Relaxed structures: WTe2

Biaxial strain was applied to WTe2 in the (0001) plane. Positive strain is tensile. The atoms and the rest of the lattice relaxed, so that the only stress is the imposed one.

WTe2 (P63/mmc), +0.8% biaxial strain in the (0001) plane, relaxed in r2SCAN+rVV10 (our DFT code):
{"group": "P6_3/mmc", "cell": {"a": 3.567, "c": 14.157}, "sites": [["Te", "4f", "1/3", "2/3", 0.6237], ["W", "2c", "1/3", "2/3", 0.25]]}

WTe2 (P63/mmc), +0.8% biaxial strain in the (0001) plane, relaxed in rVV10 (our DFT code):
{"group": "P6_3/mmc", "cell": {"a": 3.626, "c": 14.185}, "sites": [["Te", "4f", "1/3", "2/3", 0.6217], ["W", "2c", "1/3", "2/3", 0.25]]}

WTe2 (P63/mmc), +0.8% biaxial strain in the (0001) plane, relaxed in LDA (SIESTA):
{"group": "P6_3/mmc", "cell": {"a": 3.523, "c": 13.588}, "sites": [["Te", "4f", "1/3", "2/3", 0.6167], ["W", "2c", "1/3", "2/3", 0.25]]}

WTe2 (P63/mmc), +1.6% biaxial strain in the (0001) plane, relaxed in r2SCAN+rVV10 (our DFT code):
{"group": "P6_3/mmc", "cell": {"a": 3.596, "c": 14.101}, "sites": [["Te", "4f", "1/3", "2/3", 0.6239], ["W", "2c", "1/3", "2/3", 0.25]]}

WTe2 (P63/mmc), +1.6% biaxial strain in the (0001) plane, relaxed in rVV10 (our DFT code):
{"group": "P6_3/mmc", "cell": {"a": 3.655, "c": 14.132}, "sites": [["Te", "4f", "1/3", "2/3", 0.622], ["W", "2c", "1/3", "2/3", 0.25]]}

WTe2 (P63/mmc), +1.6% biaxial strain in the (0001) plane, relaxed in LDA (SIESTA):
{"group": "P6_3/mmc", "cell": {"a": 3.551, "c": 13.532}, "sites": [["Te", "4f", "1/3", "2/3", 0.617], ["W", "2c", "1/3", "2/3", 0.25]]}

WTe2 (P63/mmc), +2.4% biaxial strain in the (0001) plane, relaxed in r2SCAN+rVV10 (our DFT code):
{"group": "P6_3/mmc", "cell": {"a": 3.624, "c": 14.046}, "sites": [["Te", "4f", "1/3", "2/3", 0.6242], ["W", "2c", "1/3", "2/3", 0.25]]}

WTe2 (P63/mmc), +2.4% biaxial strain in the (0001) plane, relaxed in rVV10 (our DFT code):
{"group": "P6_3/mmc", "cell": {"a": 3.683, "c": 14.074}, "sites": [["Te", "4f", "1/3", "2/3", 0.6222], ["W", "2c", "1/3", "2/3", 0.25]]}

WTe2 (P63/mmc), +2.4% biaxial strain in the (0001) plane, relaxed in LDA (VASP):
{"group": "P6_3/mmc", "cell": {"a": 3.566, "c": 13.672}, "sites": [["Te", "4f", "1/3", "2/3", 0.6201], ["W", "2c", "1/3", "2/3", 0.25]]}

WTe2 (P63/mmc), +2.4% biaxial strain in the (0001) plane, other dimensions held, relaxed in r2SCAN+rVV10 (our DFT code):
{"group": "P6_3/mmc", "cell": {"a": 3.624, "c": 14.213}, "sites": [["Te", "4f", "1/3", "2/3", 0.6255], ["W", "2c", "1/3", "2/3", 0.25]]}

WTe2 (P63/mmc), +2.4% biaxial strain in the (0001) plane, other dimensions held, relaxed in rVV10 (our DFT code):
{"group": "P6_3/mmc", "cell": {"a": 3.683, "c": 14.256}, "sites": [["Te", "4f", "1/3", "2/3", 0.6237], ["W", "2c", "1/3", "2/3", 0.25]]}

WTe2 (P63/mmc), +2.4% biaxial strain in the (0001) plane, other dimensions held, relaxed in LDA (SIESTA):
{"group": "P6_3/mmc", "cell": {"a": 3.579, "c": 13.643}, "sites": [["Te", "4f", "1/3", "2/3", 0.6187], ["W", "2c", "1/3", "2/3", 0.25]]}
